Tetragonal Ti2NbZn3 from first principles

The starting structure is a calculated one from the Alexandria database (agm003435806).

r2SCAN: meta-GGA DFT (our DFT code), gave the structure
PBEsol: plane-wave DFT (our DFT code), relaxed for itself

Computing times, on virtual CPUs of a shared AMD EPYC server
Method | k-points | One run
r2SCAN (our DFT code) | 14×14×4 | 48 s on 1 CPU
PBEsol (our DFT code) | 14×14×4 | 33 s on 1 CPU
v2-sregTM (VASP) | 14×14×4 | not given
r2SCAN+SOC (our DFT code) | 14×14×4 | 92 s on 2 CPUs
HSE06 (our DFT code) | 13×13×4 | 38 s on 8 CPUs
PBEsol+DMFT (w2dynamics) | 16×16×4 | not given
One run is the wall time to compute the 6-atom cell from scratch, at fixed geometry with those k-points, plus any analysis of its bands, orbitals and charges, which differs between methods. DMFT's k-points and times are for primitive cells, which can have fewer atoms, and one run covers its bands and all the iterations of its loop.

The plasma energy is the unscreened one, from the bands' slopes on the Fermi surface, which was sampled on a fine grid of its own, and not on the k-mesh. It is not the plasmon's energy, which is shifted by transitions between bands. Among metals that have been measured, Drude fits to optical data mostly come within 10% of such values for simple and noble metals. They are up to about 40% lower for transition metals and their compounds, and lower still for strongly correlated ones. The mean over directions is a root mean square, and can be far from the value in any one direction: here the values in the basal plane and along c differ by a factor of up to 1.5. The resistivity is only the part that phonons cause in a perfect, ordered crystal, by the Boltzmann equation with harmonic phonons and no thermal expansion. In tests, half of 74 compounds measured 1.1 to 2 times r2SCAN's value, or 1.2 to 2.1 times PBEsol's, in part from their defects. A quarter measured more, carbides often several times as much, and a few about a third less than was computed. The mean over directions is the inverse of the mean conductivity, and is near a polycrystal's value.

Property | r2SCAN | PBEsol
Formation energy (eV/atom) | −0.189 | −0.176
Volume per atom (Å³) | 15.41 | 15.05
Resistivity from phonons at 300 K (mean over directions), in μΩ cm | 25.8 | 22.7
Drude plasma energy (mean over directions), in eV | 4.55 | 4.78

It has no band gap in r2SCAN, and the states at the Fermi level are mainly Ti d. It has none in HSE06 either. Dynamical mean-field theory (PBEsol+DMFT in w2dynamics; U = 3 eV and J = 0.48 eV on Nb d; U = 3.7 eV and J = 0.57 eV on Ti d) describes the paramagnet at 600 K. Such results depend on U and J. The paramagnet is a Fermi liquid. It has a mass enhancement of 1.4 and no large unscreened d moment.

At 0 K, r2SCAN finds no imaginary vibration in a supercell of 300 atoms, though the machine-learned potential SevenNet-0 finds almost no stiffness against one strain.

Tetragonal, P4/mmm (No. 123), with a = 2.828 Å, c = 11.555 Å
Ti 2g (0, 0, 0.3353)
Zn 1d (1/2, 1/2, 1/2), 2h (1/2, 1/2, 0.1716)
Nb 1a (0, 0, 0)